Relaxed structures: Ca2LaTaN4

One point defect at a time was put into Ca2LaTaN4: La vacancy; Ta vacancy. The perfect cell has 32 atoms. Its lattice was held, and the atoms relaxed.

Ca2LaTaN4 (Pmn21), relaxed in HSE06:
{"group": "Pmn2_1", "cell": {"a": 7.682, "b": 6.747, "c": 5.421}, "sites": [["Ca", "4b", 0.2471, 0.8341, 0.996], ["La", "2a", 0, 0.649, 0.4942], ["N", "2a", 0, 0.3188, 0.378], ["N", "2a", 0, 0.6066, 0.9577], ["N", "4b", 0.2189, 0.1833, 0.9402], ["Ta", "2a", 0, 0.3193, 0.0246]]}

A neutral La vacancy in Ca2LaTaN4 (Pmn21), 32-atom cell, spin-polarized, relaxed in HSE06:
31
Lattice="0 -6.7472 5.421 0 6.7472 5.421 -7.6823 0 5.421" pbc="T T T"
Ca -1.929 1.179 2.709
La 0 -2.344 2.884
N -2.164 -1.196 3.099
N 0 2.177 3.412
Ta 0 -4.586 5.262
N 0 -2.649 5.345
Ca -5.865 -1.169 5.34
Ta 0 2.185 5.327
La -3.842 2.322 5.429
Ca -1.851 -1.178 5.616
N -1.69 -5.522 5.729
N -5.993 1.225 5.729
N -1.671 1.223 5.737
N 0 4.074 5.814
N -3.919 -2.187 6.064
Ta -3.956 -2.192 7.973
Ta -3.726 4.556 7.973
Ca -5.753 1.179 8.13
Ca -1.911 1.152 8.126
N -3.883 -4.113 8.367
N -2.354 -1.126 8.428
N -3.799 2.634 8.367
N -5.328 5.621 8.428
N -5.519 -1.196 8.52
N 0 2.113 8.769
Ca -1.817 -1.169 10.761
La -3.841 2.322 10.85
Ca -5.831 -1.178 11.037
N -6.011 1.223 11.158
N -3.764 -2.187 11.485
Ca -5.771 1.152 13.547

A neutral La vacancy in Ca2LaTaN4 (Pmn21), 32-atom cell, spin-polarized, relaxed in PBEsol:
31
Lattice="0 -6.7498 5.2705 0 6.7498 5.2705 -7.7051 0 5.2705" pbc="T T T"
Ca -1.933 1.129 2.69
La 0 -2.303 2.781
N -2.092 -1.215 3.061
N 0 2.143 3.256
Ca -5.886 -1.199 5.08
Ta 0 2.194 5.138
Ta 0 -4.601 5.169
N 0 -2.651 5.26
La -3.861 2.304 5.313
N -1.697 -5.554 5.544
N -6.008 1.196 5.544
N -1.69 1.238 5.54
Ca -1.861 -1.187 5.561
N 0 4.104 5.64
N -3.966 -2.199 5.856
Ta -3.975 -2.146 7.783
Ta -3.73 4.604 7.783
Ca -1.937 1.167 7.946
Ca -5.772 1.129 7.96
N -3.87 -4.104 8.144
N -2.415 -1.073 8.092
N -3.835 2.646 8.144
N -5.29 5.677 8.092
N -5.613 -1.215 8.332
N 0 2.144 8.529
Ca -1.819 -1.199 10.351
La -3.844 2.304 10.583
Ca -5.845 -1.187 10.832
N -6.016 1.238 10.81
N -3.739 -2.199 11.126
Ca -5.768 1.167 13.216

A neutral La vacancy in Ca2LaTaN4 (Pmn21), 32-atom cell, spin-polarized, relaxed in r2SCAN:
31
Lattice="0 -6.7463 5.4166 0 6.7463 5.4166 -7.7039 0 5.4166" pbc="T T T"
Ca -1.927 1.181 2.714
La 0 -2.327 2.878
N -2.166 -1.189 3.119
N 0 2.177 3.414
Ta 0 -4.595 5.264
N 0 -2.647 5.35
Ca -5.885 -1.175 5.303
Ta 0 2.184 5.314
La -3.851 2.315 5.428
Ca -1.858 -1.178 5.637
N -1.69 -5.533 5.721
N -6.014 1.214 5.721
N -1.676 1.224 5.734
N 0 4.089 5.825
N -3.942 -2.182 6.052
Ta -3.962 -2.179 7.969
Ta -3.742 4.567 7.969
Ca -1.922 1.146 8.125
Ca -5.777 1.181 8.13
N -3.89 -4.112 8.351
N -2.358 -1.133 8.39
N -3.813 2.634 8.351
N -5.346 5.614 8.39
N -5.538 -1.189 8.536
N 0 2.114 8.764
Ca -1.819 -1.175 10.719
La -3.852 2.315 10.845
Ca -5.846 -1.178 11.054
N -6.028 1.224 11.151
N -3.761 -2.182 11.469
Ca -5.782 1.146 13.542

A neutral Ta vacancy in Ca2LaTaN4 (Pmn21), 32-atom cell, spin-polarized, relaxed in HSE06:
31
Lattice="0 -6.7472 5.421 0 6.7472 5.421 -7.6823 0 5.421" pbc="T T T"
N 0 1.999 2.245
La 0 -2.448 2.697
Ca -1.986 1.052 2.934
N -2.153 -1.291 3.067
Ta 0 -4.503 5.489
Ca -1.902 -1.218 5.477
Ca -5.7 -1.006 5.466
La -3.841 2.388 5.493
N -1.961 1.149 5.596
N 0 4.573 5.581
N 0 -2.563 5.669
N -1.719 -5.448 5.868
N -5.964 1.299 5.868
N -3.858 -2.161 6.117
Ta -3.841 -2.171 8.029
Ta -3.841 4.576 8.029
Ca -1.909 1.128 8.094
N -3.851 -4.105 8.38
La 0 -2.461 8.372
Ca -5.696 1.052 8.355
N -3.831 2.642 8.38
N -5.529 -1.291 8.488
N -2.142 -1.24 8.456
N -5.541 5.507 8.456
N 0 2.112 8.917
Ca -5.78 -1.218 10.898
Ca -1.982 -1.006 10.887
La -3.841 2.388 10.914
N -5.721 1.149 11.017
N -3.824 -2.161 11.538
Ca -5.773 1.128 13.515

A neutral Ta vacancy in Ca2LaTaN4 (Pmn21), 32-atom cell, spin-polarized, relaxed in PBEsol:
31
Lattice="0 -6.7498 5.2705 0 6.7498 5.2705 -7.7051 0 5.2705" pbc="T T T"
N 0 2.149 2.238
La 0 -2.44 2.58
Ca -1.921 1.111 2.818
N -2.147 -1.258 2.931
Ta 0 -4.56 5.444
Ca -1.878 -1.195 5.374
Ca -5.695 -1.029 5.35
N -1.944 1.129 5.445
La -3.84 2.309 5.38
N 0 4.586 5.448
N 0 -2.582 5.513
N -5.924 1.258 5.474
N -3.838 -2.191 5.901
Ta -3.853 -2.173 7.825
Ta -3.852 4.577 7.825
Ca -1.903 1.133 8.011
N -3.855 -4.119 8.117
Ca -5.784 1.111 8.089
N -3.85 2.631 8.117
N -5.558 -1.258 8.202
N -2.156 -1.241 8.199
N -5.549 5.509 8.199
La 0 -2.458 8.262
N 0 2.184 8.659
Ca -5.827 -1.195 10.644
Ca -2.01 -1.029 10.621
N -5.761 1.129 10.716
N -1.782 1.258 10.745
La -3.865 2.309 10.651
N -3.867 -2.191 11.172
Ca -5.802 1.133 13.281

A neutral Ta vacancy in Ca2LaTaN4 (Pmn21), 32-atom cell, spin-polarized, relaxed in r2SCAN:
31
Lattice="0 -6.7463 5.4166 0 6.7463 5.4166 -7.7039 0 5.4166" pbc="T T T"
N 0 2.014 2.252
La 0 -2.451 2.687
Ca -1.982 1.062 2.927
N -2.161 -1.284 3.056
Ta 0 -4.505 5.497
Ca -1.904 -1.214 5.476
Ca -5.712 -1.005 5.467
La -3.834 2.361 5.493
N -1.946 1.157 5.589
N 0 4.588 5.58
N 0 -2.562 5.651
N -1.737 -5.443 5.844
N -5.967 1.304 5.844
N -3.864 -2.166 6.106
Ta -3.851 -2.172 8.024
Ta -3.853 4.574 8.024
Ca -1.914 1.128 8.101
Ca -5.722 1.062 8.344
N -3.863 -4.11 8.367
La 0 -2.472 8.4
N -2.151 -1.238 8.449
N -3.841 2.636 8.367
N -5.553 5.508 8.449
N -5.543 -1.284 8.472
N 0 2.103 8.917
Ca -5.8 -1.214 10.892
Ca -1.992 -1.005 10.883
La -3.87 2.361 10.909
N -5.757 1.157 11.006
N -3.84 -2.166 11.523
Ca -5.79 1.128 13.517
